Relaxed structures from a DFT study of Ru on Zr's site in ZrO2 (P21/c)

They can include metastable forms and reference structures, such as a clean host or a free molecule. Learned potentials proposed many of the starting structures, and made any amorphous part.

A periodic cell (O48RuZr23, charge -2), relaxed in r2SCAN:
72
Lattice="6.0144 -5.2253 -5.2696 6.0144 5.2253 -5.2696 3.4302 0 10.5104" pbc="T T T"
O 8.505 0.856 -7.052
Zr 10.289 -0.21 -6.807
Zr 7.345 2.441 -6.364
Zr 7.339 -2.881 -6.333
O 9.072 -1.75 -6.075
O 10.929 1.263 -5.384
O 11.401 -1.266 -5.15
O 6.254 4.028 -5.183
O 6.261 -1.221 -5.15
O 8.05 -3.489 -4.413
O 8.09 1.773 -4.445
Zr 9.751 -2.423 -4.172
Zr 9.859 2.837 -4.18
Zr 6.915 0.249 -3.75
Zr 12.063 0.218 -3.748
O 8.648 -0.838 -3.456
O 10.479 1.348 -2.752
O 5.337 1.352 -2.762
O 5.265 -3.881 -2.728
O 5.839 -1.334 -2.54
O 10.962 -1.344 -2.519
O 5.838 3.834 -2.484
O 2.522 0.861 -1.835
O 7.661 0.872 -1.814
O 12.794 0.868 -1.832
O 7.707 -4.27 -1.669
Zr 4.242 -0.22 -1.556
Zr 9.403 -0.21 -1.534
Zr 14.585 -0.173 -1.539
Zr 6.461 -2.805 -1.127
Zr 6.467 2.384 -1.101
O 3.11 -1.777 -0.866
O 8.216 -1.712 -0.816
O 8.209 3.475 -0.837
O 4.907 1.262 -0.125
O 10.055 1.279 -0.125
O 5.421 -1.253 0.086
O 10.552 -1.251 0.113
O 7.21 -3.442 0.849
O 7.243 1.746 0.815
O 12.375 1.754 0.811
Zr 8.973 -2.396 1.087
Zr 8.973 2.853 1.085
Zr 6.054 0.221 1.519
Zr 11.21 0.231 1.534
O 2.738 -0.896 1.753
O 7.806 -0.851 1.801
O 12.93 -0.876 1.814
Ru 0.995 0.142 1.847
O 7.785 4.363 1.794
O 9.667 -3.904 2.433
O 4.485 1.341 2.496
O 9.632 1.362 2.499
O 10.102 -1.359 2.742
O 5.036 -1.348 2.725
O 10.131 3.889 2.702
O 6.828 0.909 3.42
Zr 3.337 -0.227 3.659
Zr 8.546 -0.216 3.727
Zr 5.637 2.403 4.149
Zr 5.632 -2.821 4.152
O 7.314 -1.675 4.442
O 7.35 3.533 4.434
O 9.039 -3.774 4.929
O 4.078 1.284 5.111
O 9.201 1.305 5.12
O 4.514 -1.256 5.343
O 6.416 1.757 6.049
Zr 8.164 -2.442 6.337
Zr 8.169 2.916 6.326
Zr 5.231 0.231 6.729
O 6.946 -0.875 7.04

A periodic cell (O48RuZr23, atomic moments summing to 1.9 μB), relaxed in r2SCAN:
72
Lattice="6.0144 -5.2253 -5.2696 6.0144 5.2253 -5.2696 3.4302 0 10.5104" pbc="T T T"
O 8.534 0.884 -7.076
Zr 10.246 -0.234 -6.793
Zr 7.303 -2.865 -6.374
Zr 7.343 2.423 -6.368
O 9.046 -1.77 -6.045
O 10.913 1.27 -5.407
O 11.377 -1.29 -5.159
O 6.248 -1.24 -5.154
O 6.288 4.054 -5.127
O 8.098 1.735 -4.455
O 7.995 -3.59 -4.41
Zr 9.784 -2.426 -4.156
Zr 9.828 2.814 -4.184
Zr 12.065 0.205 -3.764
Zr 6.903 0.229 -3.743
O 8.621 -0.899 -3.451
O 5.379 -3.934 -2.786
O 10.482 1.33 -2.776
O 5.348 1.381 -2.746
O 5.818 -1.353 -2.527
O 10.961 -1.36 -2.54
O 5.896 3.918 -2.515
O 12.808 0.88 -1.865
O 7.679 -4.362 -1.839
O 2.521 0.876 -1.823
O 7.669 0.868 -1.821
Zr 4.241 -0.217 -1.539
Zr 9.402 -0.223 -1.543
Zr 14.573 -0.179 -1.547
Zr 6.47 -2.818 -1.125
Zr 6.496 2.391 -1.1
O 8.219 -1.754 -0.84
O 3.076 -1.744 -0.818
O 8.223 3.499 -0.824
O 4.905 1.258 -0.116
O 10.061 1.269 -0.133
O 5.404 -1.282 0.101
O 10.545 -1.266 0.1
O 7.247 -3.513 0.766
O 7.247 1.732 0.798
O 12.391 1.726 0.792
Zr 8.968 -2.396 1.079
Zr 8.975 2.842 1.097
Zr 6.055 0.219 1.506
Zr 11.201 0.221 1.519
Ru 0.981 0.155 1.727
O 2.603 -0.902 1.817
O 7.775 -0.888 1.803
O 12.925 -0.898 1.839
O 7.774 4.34 1.804
O 9.653 -3.892 2.449
O 4.471 1.324 2.504
O 9.637 1.347 2.5
O 4.94 -1.353 2.729
O 10.098 -1.351 2.735
O 10.116 3.887 2.729
O 6.815 0.895 3.412
Zr 3.435 -0.23 3.743
Zr 8.536 -0.214 3.724
Zr 5.629 -2.846 4.149
Zr 5.649 2.405 4.15
O 7.312 -1.693 4.44
O 7.372 3.522 4.444
O 9.07 -3.827 4.986
O 4.07 1.27 5.117
O 9.2 1.305 5.126
O 4.537 -1.267 5.369
O 6.41 1.752 6.05
Zr 8.135 -2.425 6.325
Zr 8.152 2.894 6.341
Zr 5.234 0.23 6.762
O 6.937 -0.882 7.063

A periodic cell (O48RuZr23, charge +2, atomic moments summing to 1.9 μB), relaxed in r2SCAN:
72
Lattice="6.0144 -5.2253 -5.2696 6.0144 5.2253 -5.2696 3.4302 0 10.5104" pbc="T T T"
O 8.566 0.906 -7.098
Zr 10.245 -0.244 -6.792
Zr 7.331 -2.826 -6.377
Zr 7.37 2.39 -6.38
O 9.057 -1.765 -6.042
O 10.908 1.297 -5.417
O 11.394 -1.271 -5.172
O 6.243 -1.272 -5.15
O 6.313 4.067 -5.083
O 8.111 1.737 -4.453
O 8.044 -3.605 -4.427
Zr 9.836 2.794 -4.207
Zr 9.857 -2.4 -4.145
Zr 12.089 0.212 -3.765
Zr 6.914 0.218 -3.736
O 8.625 -0.919 -3.451
O 5.416 -3.938 -2.813
O 10.513 1.33 -2.785
O 5.351 1.38 -2.736
O 5.888 3.961 -2.564
O 10.988 -1.359 -2.542
O 5.793 -1.348 -2.522
O 7.629 -4.358 -1.959
O 12.846 0.894 -1.857
O 2.519 0.899 -1.811
O 7.682 0.874 -1.835
Zr 9.412 -0.223 -1.55
Zr 14.555 -0.216 -1.56
Zr 4.241 -0.194 -1.522
Zr 6.48 -2.791 -1.115
Zr 6.513 2.396 -1.113
O 3.066 -1.72 -0.796
O 8.218 -1.748 -0.835
O 8.216 3.523 -0.845
O 4.911 1.276 -0.108
O 10.069 1.273 -0.147
O 5.403 -1.274 0.109
O 10.545 -1.271 0.094
O 7.275 -3.542 0.729
O 7.254 1.732 0.782
O 12.401 1.723 0.775
Zr 8.97 -2.388 1.09
Zr 8.985 2.829 1.089
Zr 6.06 0.226 1.51
Zr 11.209 0.215 1.5
Ru 0.902 0.226 1.563
O 7.761 -0.903 1.814
O 12.925 -0.905 1.84
O 2.441 -0.82 1.757
O 7.787 4.329 1.813
O 9.616 -3.871 2.533
O 4.456 1.332 2.515
O 9.646 1.337 2.491
O 4.839 -1.339 2.709
O 10.115 -1.339 2.732
O 10.115 3.881 2.751
O 6.803 0.874 3.424
Zr 8.545 -0.208 3.717
Zr 3.407 -0.195 3.756
Zr 5.617 -2.837 4.139
Zr 5.645 2.396 4.16
O 7.359 -1.745 4.434
O 7.406 3.482 4.451
O 4.052 1.266 5.143
O 9.221 1.298 5.13
O 9.254 -4.011 5.239
O 4.539 -1.263 5.368
O 6.386 1.748 6.071
Zr 8.084 -2.37 6.343
Zr 8.12 2.849 6.362
Zr 5.197 0.228 6.793
O 6.91 -0.869 7.076

A periodic cell (O48RuZr23, charge +4), relaxed in r2SCAN:
72
Lattice="6.0144 -5.2253 -5.2696 6.0144 5.2253 -5.2696 3.4302 0 10.5104" pbc="T T T"
O 8.58 0.916 -7.113
Zr 10.228 -0.278 -6.789
Zr 7.378 2.362 -6.391
O 9.047 -1.78 -6.026
O 10.898 1.293 -5.44
O 6.237 -1.269 -5.172
O 11.395 -1.274 -5.176
O 6.352 4.132 -4.981
O 7.98 -3.622 -4.384
O 8.098 1.752 -4.434
Zr 9.856 2.754 -4.22
Zr 9.904 -2.381 -4.139
Zr 12.091 0.209 -3.782
Zr 6.907 0.2 -3.735
O 8.62 -0.946 -3.459
O 5.455 -3.966 -2.875
O 10.504 1.305 -2.795
O 5.346 1.355 -2.726
O 5.869 3.946 -2.554
O 5.774 -1.379 -2.54
O 11.008 -1.367 -2.549
O 7.577 -4.436 -1.947
O 12.835 0.906 -1.879
O 7.669 0.84 -1.826
O 2.499 0.903 -1.774
Zr 9.411 -0.223 -1.556
Zr 14.519 -0.194 -1.586
Zr 4.229 -0.194 -1.52
Zr 6.475 -2.772 -1.113
Zr 6.515 2.379 -1.115
O 8.229 -1.792 -0.867
O 8.218 3.496 -0.867
O 3.037 -1.704 -0.765
O 10.063 1.271 -0.152
O 4.885 1.268 -0.094
O 5.406 -1.287 0.093
O 10.54 -1.274 0.081
O 7.269 -3.546 0.716
O 7.232 1.732 0.788
O 12.41 1.708 0.752
Zr 8.96 -2.392 1.077
Zr 8.972 2.806 1.097
Zr 6.039 0.217 1.506
Zr 11.201 0.21 1.481
Ru 0.904 0.256 1.531
O 2.39 -0.79 1.749
O 7.744 -0.906 1.805
O 12.913 -0.919 1.85
O 7.79 4.335 1.799
O 9.603 -3.865 2.518
O 4.406 1.32 2.52
O 9.646 1.327 2.486
O 4.801 -1.344 2.698
O 10.103 -1.331 2.71
O 10.097 3.886 2.799
O 6.786 0.89 3.413
Zr 8.529 -0.189 3.706
Zr 3.416 -0.204 3.791
Zr 5.594 -2.836 4.129
Zr 10.728 -2.787 4.085
Zr 5.644 2.406 4.17
O 7.33 -1.723 4.425
O 7.442 3.481 4.476
O 4.064 1.259 5.149
O 9.223 1.313 5.133
O 9.239 -3.981 5.185
O 4.523 -1.274 5.386
O 6.373 1.744 6.092
Zr 8.058 -2.354 6.307
Zr 8.094 2.811 6.389
Zr 5.175 0.212 6.812
O 6.886 -0.876 7.088

A periodic cell (O48RuZr23, charge -4), relaxed in r2SCAN:
72
Lattice="6.0144 -5.2253 -5.2696 6.0144 5.2253 -5.2696 3.4302 0 10.5104" pbc="T T T"
O 8.48 0.853 -7.079
Zr 10.262 -0.232 -6.769
Zr 7.326 2.415 -6.357
Zr 7.366 -2.923 -6.213
O 8.981 -1.648 -5.963
O 10.962 1.229 -5.346
O 6.178 3.86 -5.286
O 6.242 -1.195 -5.177
O 11.386 -1.3 -5.087
O 8.127 1.676 -4.509
Zr 9.772 -2.428 -4.165
Zr 9.832 2.841 -4.161
Zr 4.745 -2.416 -4.129
Zr 6.895 0.232 -3.752
Ru 6.859 -3.964 -3.7
Zr 12.074 0.223 -3.742
O 8.625 -0.889 -3.4
O 5.357 1.34 -2.795
O 10.511 1.348 -2.746
O 5.069 -3.846 -2.593
O 10.955 -1.335 -2.481
O 5.796 -1.217 -2.478
O 5.666 3.793 -2.416
O 2.572 0.975 -1.988
O 7.802 -4.203 -1.892
O 12.859 0.922 -1.865
O 7.725 0.963 -1.869
Zr 4.204 -0.184 -1.519
Zr 9.392 -0.222 -1.524
Zr 14.589 -0.246 -1.537
Zr 6.473 -2.832 -1.214
Zr 6.493 2.417 -1.134
O 3.045 -1.721 -0.812
O 8.177 -1.654 -0.773
O 8.144 3.592 -0.717
O 5.027 1.279 -0.166
O 10.055 1.281 -0.134
O 5.367 -1.259 0.121
O 10.527 -1.269 0.125
O 2.555 1.299 0.486
O 7.293 -3.563 0.754
O 7.313 1.69 0.79
O 12.381 1.714 0.789
Zr 8.981 -2.418 1.102
Zr 8.988 2.851 1.085
Zr 6.082 0.215 1.497
Zr 11.207 0.214 1.538
O 7.774 -0.922 1.824
O 12.869 -0.921 1.837
O 7.747 4.278 1.874
O 2.66 -1.101 1.964
O 9.628 -3.933 2.479
O 4.536 1.327 2.489
O 9.616 1.352 2.498
O 10.094 -1.374 2.737
O 5.073 -1.336 2.749
O 10.148 3.885 2.676
O 6.864 0.925 3.397
Zr 3.349 -0.256 3.633
Zr 8.565 -0.24 3.725
Zr 5.639 2.388 4.143
Zr 5.653 -2.827 4.162
O 7.332 -1.69 4.462
O 7.246 3.6 4.48
O 9.087 -3.912 5.076
O 4.073 1.29 5.122
O 9.187 1.269 5.119
O 4.521 -1.27 5.332
O 6.444 1.715 5.991
Zr 8.158 2.909 6.354
Zr 5.228 0.246 6.733
O 6.909 -0.885 7.083

A periodic cell (O48RuZr23, charge -3, atomic moments summing to 1 μB), relaxed in r2SCAN:
72
Lattice="6.0144 -5.2253 -5.2696 6.0144 5.2253 -5.2696 3.4302 0 10.5104" pbc="T T T"
O 8.47 0.772 -7.042
Zr 10.338 -0.208 -6.828
Zr 7.359 2.352 -6.395
Zr 7.414 -2.917 -6.264
O 9.119 -1.725 -6.069
O 10.929 1.247 -5.307
O 6.205 3.775 -5.223
O 6.264 -1.289 -5.144
O 11.48 -1.252 -5.14
O 8.088 1.775 -4.436
O 8.115 -3.295 -4.302
Zr 9.868 -2.341 -4.175
Zr 9.835 2.854 -4.174
Zr 4.71 -2.451 -4.105
Zr 6.926 0.201 -3.769
Zr 12.087 0.243 -3.716
O 8.714 -0.789 -3.473
O 5.371 1.28 -2.791
O 10.489 1.364 -2.724
O 5.111 -3.753 -2.575
O 5.883 -1.327 -2.534
O 10.995 -1.326 -2.516
O 5.694 3.745 -2.463
O 2.674 0.982 -1.962
O 7.665 0.848 -1.812
O 12.819 0.864 -1.805
O 7.635 -4.371 -1.613
Zr 4.259 -0.23 -1.564
Zr 9.397 -0.222 -1.528
Zr 14.625 -0.222 -1.524
Zr 6.463 -2.87 -1.125
Zr 6.478 2.386 -1.136
O 3.114 -1.814 -0.894
O 8.25 3.427 -0.895
O 8.237 -1.75 -0.835
O 4.917 1.272 -0.134
O 10.045 1.255 -0.123
O 5.408 -1.259 0.091
O 10.556 -1.273 0.107
Ru 1.145 0.226 0.661
O 7.237 1.758 0.821
O 12.33 1.765 0.837
O 7.211 -3.419 0.891
Zr 8.986 -2.417 1.094
Zr 8.983 2.839 1.066
Zr 6.054 0.214 1.511
Zr 11.203 0.199 1.527
O 2.723 -0.756 1.647
O 7.802 -0.858 1.773
O 12.917 -0.878 1.774
O 7.829 4.37 1.789
O 9.674 -3.936 2.478
O 9.614 1.344 2.487
O 4.511 1.369 2.498
O 10.088 -1.396 2.727
O 4.975 -1.347 2.712
O 10.181 3.861 2.692
O 6.824 0.86 3.421
Zr 3.277 -0.172 3.631
Zr 8.551 -0.271 3.722
Zr 5.646 2.381 4.138
Zr 5.618 -2.825 4.156
O 7.333 -1.734 4.427
O 7.327 3.505 4.428
O 9.005 -3.891 5.099
O 9.208 1.206 5.11
O 4.058 1.273 5.119
O 4.519 -1.261 5.336
O 6.407 1.711 6.004
Zr 8.115 2.838 6.371
Zr 5.215 0.213 6.741
O 6.946 -0.886 7.038

A periodic cell (O48RuZr23, charge -1, atomic moments summing to 1 μB), relaxed in r2SCAN:
72
Lattice="6.0144 -5.2253 -5.2696 6.0144 5.2253 -5.2696 3.4302 0 10.5104" pbc="T T T"
O 8.515 0.876 -7.058
Zr 10.266 -0.211 -6.796
Zr 7.342 2.436 -6.364
Zr 7.332 -2.872 -6.345
O 9.064 -1.751 -6.071
O 10.921 1.274 -5.389
O 11.394 -1.269 -5.157
O 6.266 4.029 -5.162
O 6.255 -1.228 -5.147
O 8.054 -3.515 -4.436
O 8.087 1.769 -4.442
Zr 9.756 -2.427 -4.17
Zr 9.829 2.849 -4.173
Zr 12.057 0.215 -3.753
Zr 6.912 0.244 -3.744
O 8.644 -0.848 -3.458
O 5.343 1.368 -2.752
O 10.484 1.354 -2.762
O 5.312 -3.901 -2.742
O 5.835 -1.343 -2.526
O 10.965 -1.339 -2.522
O 5.851 3.878 -2.507
O 7.694 -4.325 -1.828
O 2.529 0.872 -1.832
O 7.665 0.877 -1.812
O 12.808 0.886 -1.848
Zr 4.251 -0.215 -1.542
Zr 9.403 -0.209 -1.538
Zr 14.58 -0.173 -1.541
Zr 6.478 -2.826 -1.128
Zr 6.484 2.403 -1.101
O 3.088 -1.748 -0.831
O 8.224 -1.737 -0.833
O 8.22 3.506 -0.825
O 4.916 1.267 -0.122
O 10.06 1.28 -0.128
O 5.413 -1.263 0.101
O 10.547 -1.255 0.111
O 7.244 -3.493 0.788
O 7.25 1.747 0.807
O 12.383 1.747 0.806
Zr 8.974 -2.39 1.087
Zr 8.975 2.856 1.092
Zr 6.061 0.232 1.51
Zr 11.205 0.23 1.529
Ru 0.944 0.15 1.731
O 2.666 -0.87 1.805
O 7.786 -0.872 1.802
O 12.924 -0.879 1.823
O 7.779 4.356 1.804
O 9.66 -3.891 2.452
O 4.491 1.344 2.504
O 9.631 1.359 2.501
O 4.977 -1.336 2.737
O 10.101 -1.348 2.741
O 10.124 3.893 2.717
O 6.823 0.903 3.421
Zr 3.415 -0.214 3.717
Zr 8.544 -0.213 3.728
Zr 5.646 2.415 4.147
Zr 5.634 -2.829 4.155
O 7.322 -1.689 4.442
O 7.361 3.531 4.439
O 9.077 -3.824 4.998
O 4.069 1.283 5.115
O 9.2 1.305 5.124
O 4.535 -1.253 5.362
O 6.409 1.759 6.051
Zr 8.151 -2.428 6.339
Zr 8.155 2.905 6.338
Zr 5.238 0.235 6.756
O 6.946 -0.875 7.056

A periodic cell (O48RuZr23, charge +1, atomic moments summing to 2.8 μB), relaxed in r2SCAN:
72
Lattice="6.0144 -5.2253 -5.2696 6.0144 5.2253 -5.2696 3.4302 0 10.5104" pbc="T T T"
O 8.546 0.897 -7.081
Zr 10.226 -0.252 -6.781
Zr 7.361 2.41 -6.375
O 9.034 -1.773 -6.025
O 10.908 1.276 -5.426
O 11.369 -1.292 -5.161
O 6.245 -1.225 -5.161
O 6.292 4.155 -5.048
O 7.966 -3.656 -4.404
O 8.101 1.748 -4.447
Zr 9.803 -2.425 -4.151
Zr 9.85 2.788 -4.196
Zr 12.075 0.2 -3.772
Zr 6.904 0.23 -3.74
O 8.612 -0.919 -3.45
O 5.428 -3.955 -2.832
O 10.485 1.316 -2.787
O 5.349 1.383 -2.739
O 5.807 -1.356 -2.53
O 10.967 -1.37 -2.548
O 5.911 3.931 -2.513
O 12.804 0.883 -1.875
O 7.673 -4.394 -1.847
O 2.516 0.89 -1.82
O 7.673 0.862 -1.823
Zr 4.234 -0.212 -1.539
Zr 9.407 -0.226 -1.549
Zr 14.562 -0.156 -1.55
Zr 6.468 -2.805 -1.129
Zr 6.508 2.378 -1.091
O 8.22 -1.767 -0.853
O 3.066 -1.727 -0.795
O 8.224 3.501 -0.823
O 4.904 1.258 -0.109
O 10.062 1.267 -0.138
O 5.409 -1.289 0.096
O 10.545 -1.267 0.092
O 7.247 -3.52 0.749
O 7.247 1.728 0.798
O 12.398 1.717 0.784
Zr 8.964 -2.395 1.073
Zr 8.975 2.839 1.107
Zr 6.053 0.215 1.508
Zr 11.2 0.219 1.506
Ru 0.994 0.125 1.74
O 2.585 -0.884 1.817
O 7.77 -0.893 1.803
O 7.779 4.341 1.804
O 12.925 -0.906 1.855
O 9.65 -3.888 2.439
O 4.452 1.314 2.505
O 9.644 1.342 2.495
O 4.918 -1.36 2.723
O 10.097 -1.346 2.725
O 10.11 3.888 2.761
O 6.811 0.9 3.406
Zr 8.534 -0.205 3.72
Zr 3.459 -0.235 3.777
Zr 10.714 -2.851 4.113
Zr 5.627 -2.847 4.149
Zr 5.658 2.409 4.149
O 7.299 -1.676 4.443
O 7.401 3.518 4.453
O 9.054 -3.785 4.949
O 4.082 1.269 5.118
O 9.212 1.33 5.126
O 4.537 -1.271 5.382
O 6.412 1.756 6.054
Zr 8.129 -2.411 6.311
Zr 8.138 2.877 6.349
Zr 5.233 0.228 6.771
O 6.927 -0.884 7.074

A periodic cell (O48RuZr23, charge +3, atomic moments summing to 0.9 μB), relaxed in r2SCAN:
72
Lattice="6.0144 -5.2253 -5.2696 6.0144 5.2253 -5.2696 3.4302 0 10.5104" pbc="T T T"
O 8.579 0.922 -7.115
Zr 10.239 -0.26 -6.793
Zr 7.383 2.375 -6.38
O 9.059 -1.768 -6.026
O 10.908 1.296 -5.427
O 6.244 -1.271 -5.162
O 11.406 -1.269 -5.168
O 6.341 4.1 -5.012
O 8.124 1.72 -4.453
O 8.01 -3.613 -4.413
Zr 9.855 2.762 -4.219
Zr 9.91 -2.378 -4.137
Zr 12.104 0.216 -3.77
Zr 6.915 0.209 -3.734
O 8.619 -0.954 -3.447
O 5.443 -3.951 -2.85
O 10.517 1.314 -2.788
O 5.355 1.366 -2.731
O 5.786 -1.363 -2.53
O 11.009 -1.359 -2.543
O 5.863 3.952 -2.547
O 7.595 -4.412 -1.961
O 12.852 0.908 -1.869
O 2.509 0.903 -1.777
O 7.685 0.861 -1.837
Zr 9.417 -0.224 -1.553
Zr 14.543 -0.203 -1.566
Zr 4.239 -0.192 -1.517
Zr 6.478 -2.777 -1.112
Zr 6.519 2.392 -1.12
O 8.23 -1.776 -0.856
O 8.223 3.516 -0.859
O 3.063 -1.713 -0.774
O 10.068 1.274 -0.15
O 4.899 1.274 -0.098
O 5.416 -1.279 0.101
O 10.542 -1.269 0.087
O 7.281 -3.546 0.715
O 7.247 1.737 0.781
O 12.406 1.718 0.758
Zr 8.967 -2.386 1.082
Zr 8.981 2.822 1.093
Zr 6.059 0.228 1.509
Zr 11.207 0.219 1.491
Ru 0.926 0.265 1.536
O 2.394 -0.821 1.742
O 7.757 -0.901 1.809
O 7.796 4.334 1.814
O 12.91 -0.913 1.851
O 9.615 -3.858 2.524
O 4.438 1.332 2.521
O 9.647 1.338 2.489
O 4.814 -1.342 2.7
O 10.111 -1.324 2.72
O 10.111 3.886 2.785
O 6.797 0.882 3.421
Zr 8.536 -0.192 3.712
Zr 3.423 -0.197 3.778
Zr 5.611 -2.838 4.135
Zr 10.747 -2.787 4.097
Zr 5.653 2.403 4.173
O 7.348 -1.728 4.434
O 7.429 3.486 4.47
O 4.064 1.263 5.148
O 9.228 1.307 5.135
O 9.263 -3.992 5.213
O 4.536 -1.264 5.382
O 6.382 1.75 6.087
Zr 8.064 -2.358 6.325
Zr 8.111 2.841 6.384
Zr 5.19 0.226 6.806
O 6.901 -0.867 7.089

A periodic cell (O48RuZr23, charge +3, atomic moments summing to 1 μB), relaxed in r2SCAN:
72
Lattice="6.0144 -5.2253 -5.2696 6.0144 5.2253 -5.2696 3.4302 0 10.5104" pbc="T T T"
O 8.589 0.931 -7.115
Zr 10.217 -0.272 -6.778
Zr 7.402 2.391 -6.393
O 9.036 -1.771 -5.982
O 10.923 1.282 -5.452
O 11.405 -1.28 -5.164
O 6.266 -1.2 -5.188
O 6.309 4.294 -4.948
O 8.139 1.714 -4.463
O 7.791 -3.845 -4.404
Zr 9.891 2.736 -4.215
Zr 9.925 -2.365 -4.149
Zr 12.121 0.217 -3.786
Zr 6.927 0.218 -3.743
O 8.614 -0.985 -3.44
O 5.493 -4.009 -2.887
O 10.502 1.291 -2.798
O 5.373 1.368 -2.74
O 5.806 -1.38 -2.55
O 11.021 -1.373 -2.563
O 5.921 3.926 -2.48
O 12.823 0.907 -1.896
O 7.654 -4.476 -1.789
O 7.697 0.838 -1.823
O 2.518 0.919 -1.79
Zr 9.437 -0.226 -1.559
Zr 14.56 -0.121 -1.563
Zr 4.236 -0.202 -1.542
Zr 6.481 -2.774 -1.128
Zr 6.544 2.348 -1.088
O 8.249 -1.8 -0.882
O 8.244 3.494 -0.82
O 3.042 -1.667 -0.722
O 4.907 1.265 -0.106
O 10.082 1.278 -0.149
O 5.426 -1.291 0.079
O 10.564 -1.257 0.07
O 7.252 -3.491 0.746
O 7.251 1.734 0.803
O 12.441 1.7 0.75
Zr 8.971 -2.382 1.052
Zr 8.986 2.829 1.123
Zr 6.051 0.208 1.503
Zr 11.221 0.23 1.477
O 7.769 -0.882 1.798
Ru 1.025 0.087 1.795
O 7.814 4.362 1.798
O 2.484 -0.995 1.915
O 12.928 -0.927 1.879
O 9.663 -3.87 2.404
O 4.382 1.297 2.479
O 9.672 1.342 2.484
O 4.903 -1.362 2.706
O 10.099 -1.314 2.687
O 10.115 3.901 2.808
O 6.796 0.919 3.391
Zr 8.53 -0.165 3.702
Zr 3.509 -0.241 3.826
Zr 10.7 -2.772 4.018
Zr 5.638 -2.844 4.14
Zr 5.688 2.433 4.166
O 7.288 -1.624 4.462
O 7.444 3.535 4.476
O 9.058 -3.694 4.862
O 4.123 1.272 5.118
O 9.236 1.372 5.118
O 4.552 -1.278 5.404
O 6.433 1.756 6.069
Zr 8.127 -2.388 6.284
Zr 8.128 2.852 6.366
Zr 5.237 0.224 6.791
O 6.914 -0.898 7.107

A periodic cell (O48RuZr23, charge -3, atomic moments summing to 1 μB), relaxed in r2SCAN:
72
Lattice="6.0144 -5.2253 -5.2696 6.0144 5.2253 -5.2696 3.4302 0 10.5104" pbc="T T T"
O 8.505 0.816 -7.039
Zr 10.307 -0.228 -6.79
Zr 7.326 2.43 -6.354
Zr 7.338 -2.906 -6.341
O 9.078 -1.783 -6.104
O 10.848 1.267 -5.328
O 6.182 3.873 -5.291
O 6.264 -1.268 -5.159
O 11.382 -1.296 -5.157
O 8.05 -3.44 -4.429
O 8.043 1.803 -4.388
Zr 9.775 -2.416 -4.174
Zr 9.822 2.86 -4.145
Zr 12.113 0.24 -3.809
Zr 6.903 0.206 -3.741
O 8.664 -0.824 -3.485
Ru 7.121 -4.834 -3.168
O 5.339 1.347 -2.757
O 5.271 -3.86 -2.666
O 10.452 1.338 -2.735
O 5.846 -1.353 -2.546
O 10.966 -1.349 -2.538
O 5.848 3.852 -2.498
O 2.521 0.827 -1.83
O 7.615 0.764 -1.763
O 12.762 0.807 -1.812
Zr 4.255 -0.249 -1.557
Zr 9.414 -0.229 -1.544
Zr 14.567 -0.217 -1.54
Zr 6.478 -2.873 -1.062
Zr 6.48 2.381 -1.112
O 7.333 -4.708 -0.884
O 8.277 -1.871 -0.887
O 3.092 -1.789 -0.856
O 8.319 3.288 -0.93
O 4.904 1.241 -0.125
O 10.066 1.242 -0.115
O 5.404 -1.266 0.074
O 10.546 -1.26 0.111
O 12.383 1.746 0.814
O 7.197 1.795 0.844
O 7.095 -3.219 1.084
Zr 8.961 -2.408 1.112
Zr 8.99 2.821 1.061
Zr 6.03 0.211 1.53
Zr 11.226 0.219 1.535
O 2.735 -0.77 1.729
O 7.856 -0.748 1.733
O 7.826 4.385 1.748
O 12.946 -0.88 1.802
O 9.655 -3.916 2.455
O 4.466 1.346 2.518
O 9.64 1.358 2.505
O 5.005 -1.352 2.72
O 10.098 -1.382 2.736
O 10.142 3.874 2.683
O 6.802 0.87 3.439
Zr 3.153 -0.156 3.666
Zr 8.538 -0.228 3.712
Zr 5.611 -2.826 4.126
Zr 5.601 2.384 4.152
O 7.343 -1.734 4.392
O 7.29 3.506 4.423
O 9.063 -3.857 4.978
O 9.188 1.229 5.128
O 4.037 1.278 5.137
O 4.539 -1.283 5.366
O 6.396 1.738 6.056
Zr 8.176 -2.466 6.335
Zr 8.16 2.885 6.32
Zr 5.214 0.194 6.731
O 6.961 -0.889 7.022

A periodic cell (O48RuZr23, charge -3, atomic moments summing to 1 μB), relaxed in r2SCAN:
72
Lattice="6.0144 -5.2253 -5.2696 6.0144 5.2253 -5.2696 3.4302 0 10.5104" pbc="T T T"
O 8.449 0.81 -7.047
Zr 10.266 -0.232 -6.777
Zr 7.334 2.418 -6.356
Zr 7.371 -2.878 -6.334
O 9.055 -1.706 -6.053
O 10.951 1.222 -5.314
O 6.184 3.853 -5.291
O 6.292 -1.256 -5.172
O 11.437 -1.284 -5.124
O 8.331 -3.607 -4.604
O 8.1 1.731 -4.459
Zr 9.863 -2.384 -4.173
Zr 9.829 2.854 -4.157
Zr 6.908 0.22 -3.753
Zr 12.079 0.238 -3.73
Ru 6.72 -4.168 -3.593
O 8.649 -0.887 -3.447
O 5.354 1.338 -2.78
O 10.495 1.353 -2.728
O 4.984 -3.776 -2.537
O 5.834 -1.255 -2.508
O 10.975 -1.329 -2.508
O 5.703 3.814 -2.452
O 2.549 0.9 -1.889
O 7.68 -4.323 -1.771
O 7.691 0.897 -1.84
O 12.852 0.898 -1.842
Zr 4.247 -0.218 -1.542
Zr 9.396 -0.22 -1.531
Zr 6.457 -2.836 -1.151
Zr 6.479 2.406 -1.14
O 3.08 -1.758 -0.843
O 8.207 -1.711 -0.819
O 8.207 3.487 -0.807
O 4.954 1.271 -0.149
O 10.055 1.27 -0.127
O 5.392 -1.259 0.106
O 10.538 -1.261 0.11
O 7.262 -3.496 0.812
O 7.26 1.729 0.806
O 12.379 1.736 0.797
Zr 8.983 -2.41 1.082
Zr 8.984 2.838 1.074
Zr 6.072 0.213 1.511
Zr 11.214 0.223 1.532
O 7.808 -0.873 1.792
O 12.903 -0.881 1.8
O 7.784 4.325 1.82
O 2.742 -0.94 1.861
O 9.65 -3.911 2.473
O 4.523 1.352 2.498
O 9.61 1.355 2.497
O 10.111 -1.377 2.727
O 5.08 -1.345 2.748
O 10.156 3.881 2.671
O 6.845 0.893 3.426
Zr 3.343 -0.242 3.641
Zr 8.565 -0.233 3.723
Zr 8.582 4.973 3.724
Zr 5.645 -2.827 4.157
Zr 5.635 2.388 4.152
O 7.362 -1.715 4.436
O 7.27 3.562 4.449
O 9.141 -3.911 5.052
O 9.189 1.237 5.132
O 4.061 1.282 5.122
O 4.531 -1.266 5.337
O 6.412 1.742 6.037
Zr 8.163 2.901 6.348
Zr 8.165 -2.425 6.359
Zr 5.225 0.224 6.735
O 6.943 -0.861 7.051
